Relaxed structures: GeN2

In GeN2, one Ge atom in 8 was replaced by S, Cl or Te. All runs used one cell of 24 atoms, in which the atoms and the lattice relaxed.

S substituting for Ge in GeN2 (Pa-3), 1 in 8, relaxed in r2SCAN (VASP):
{"group": "R-3", "cell": {"a": 6.661, "c": 16.306}, "sites": [["Ge", "3b", 0, 0, 0.5], ["Ge", "9d", 0, 0.5, 0.5], ["Ge", "9e", 0, 0.5, 0], ["N", "6c", 0, 0, 0.2048], ["N", "6c", 0, 0, 0.2945], ["N", "18f", 0.0486, 0.7751, 0.5685], ["N", "18f", 0.0487, 0.7673, 0.07], ["S", "3a", 0, 0, 0]]}

S substituting for Ge in GeN2 (Pa-3), 1 in 8, relaxed in PBEsol (VASP):
{"group": "R-3", "cell": {"a": 6.66, "c": 16.305}, "sites": [["Ge", "3b", 0, 0, 0.5], ["Ge", "9d", 0, 0.5, 0.5], ["Ge", "9e", 0, 0.5, 0], ["N", "6c", 0, 0, 0.2054], ["N", "6c", 0, 0, 0.294], ["N", "18f", 0.0497, 0.7756, 0.5687], ["N", "18f", 0.0498, 0.7689, 0.07], ["S", "3a", 0, 0, 0]]}

Cl substituting for Ge in GeN2 (Pa-3), 1 in 8, spin-polarized, relaxed in r2SCAN (VASP):
{"group": "R-3", "cell": {"a": 6.725, "c": 16.477}, "sites": [["Cl", "3a", 0, 0, 0], ["Ge", "3b", 0, 0, 0.5], ["Ge", "9d", 0, 0.5, 0.5], ["Ge", "9e", 0, 0.5, 0], ["N", "6c", 0, 0, 0.2045], ["N", "6c", 0, 0, 0.2938], ["N", "18f", 0.0361, 0.6168, 0.7405], ["N", "18f", 0.0544, 0.781, 0.5687]]}

Cl substituting for Ge in GeN2 (Pa-3), 1 in 8, spin-polarized, relaxed in PBEsol (VASP):
{"group": "R-3", "cell": {"a": 6.725, "c": 16.484}, "sites": [["Cl", "3a", 0, 0, 0], ["Ge", "3b", 0, 0, 0.5], ["Ge", "9d", 0, 0.5, 0.5], ["Ge", "9e", 0, 0.5, 0], ["N", "6c", 0, 0, 0.2052], ["N", "6c", 0, 0, 0.2934], ["N", "18f", 0.0369, 0.6158, 0.7404], ["N", "18f", 0.0554, 0.7815, 0.5688]]}

Te substituting for Ge in GeN2 (Pa-3), 1 in 8, relaxed in r2SCAN (VASP):
{"group": "R-3", "cell": {"a": 6.781, "c": 16.516}, "sites": [["Ge", "3b", 0, 0, 0.5], ["Ge", "9d", 0, 0.5, 0.5], ["Ge", "9e", 0, 0.5, 0], ["N", "6c", 0, 0, 0.2042], ["N", "6c", 0, 0, 0.2935], ["N", "18f", 0.0375, 0.6187, 0.7403], ["N", "18f", 0.0492, 0.7786, 0.5683], ["Te", "3a", 0, 0, 0]]}

Te substituting for Ge in GeN2 (Pa-3), 1 in 8, relaxed in PBEsol (VASP):
{"group": "R-3", "cell": {"a": 6.781, "c": 16.526}, "sites": [["Ge", "3b", 0, 0, 0.5], ["Ge", "9d", 0, 0.5, 0.5], ["Ge", "9e", 0, 0.5, 0], ["N", "6c", 0, 0, 0.2048], ["N", "6c", 0, 0, 0.2929], ["N", "18f", 0.037, 0.6171, 0.7405], ["N", "18f", 0.0502, 0.7792, 0.5684], ["Te", "3a", 0, 0, 0]]}
